Orthorhombic Ti2HfIr2CoAlGa from first principles

Ti2HfIr2CoAlGa was derived from Ti2MnIr2CoAl2 (P-4m2) by replacing Mn by Hf, then replacing 50% of the Al by Ga in an ordered pattern.

Method
We optimised the atoms and lattice with plane-wave r2SCAN in our DFT code, keeping the symmetry. For comparison we relaxed it with the hybrid HSE06 (our DFT code) and PBEsol (our DFT code).

Computing times, on virtual CPUs of a shared AMD EPYC server
Method | k-points | One run
r2SCAN (our DFT code) | 6×6×6 | 2.3 min on 2 CPUs
r2SCAN (VASP) | 6×6×6 | not given
PBEsol (our DFT code) | 6×6×6 | 2.5 min on 1 CPU
OFR2 (VASP) | 6×6×6 | not given
r2SCAN (our DFT code, second run) | 6×6×6 | 97 s on 2 CPUs
HSE06 (our DFT code) | 6×6×6 | 2 min on 16 CPUs
One run is the wall time to compute the 16-atom cell from scratch, at fixed geometry with those k-points, plus any analysis of its bands, orbitals and charges, which differs between methods.

The properties listed below are for a state with no moment on Co. HSE06 tends to make a metal's bands too wide and its moments too large, so a GGA is often nearer to measurement. The density of states is a broadened average over interpolated bands, and can be 20% or more from the value at the Fermi level itself.

Properties
Method | Formation energy (eV/atom) | Volume per atom (Å³) | Density of states within 0.4 eV of E_F (states/eV per atom)
r2SCAN | −0.651 | 14.83 | 0.68
HSE06 | −0.671 | 14.75 | 0.37
PBEsol | −0.629 | 14.65 | 0.75

It has no band gap in r2SCAN. It has none in HSE06 either.

Stability
At 0 K, the machine-learned potential PET-OMat-S finds no imaginary vibration in a supercell of 64 atoms.

Structure
The crystal is orthorhombic (I212121). Its primitive cell in extended XYZ format, in Å:
16
Lattice="-4.0413 4.0413 0 -4.0404 -4.0404 0 4.0408 -0.0004 7.2647" pbc="T T T"
Al 0 2.02 5.273
Al -6.061 0.001 1.991
Ga 0 -2.02 5.289
Ga -2.02 0 1.976
Ti -4.041 -2.02 2.071
Ti -4.041 2.021 2.01
Ti 2.02 0 5.194
Ti -2.02 0 5.255
Hf -0.038 0.038 0
Hf -4.003 -0.038 0
Co -2.022 -2.022 3.632
Co -2.019 2.023 3.632
Ir -6.031 1.99 0
Ir -2.051 2.051 0
Ir 0.003 0.003 3.632
Ir -4.044 -0.003 3.632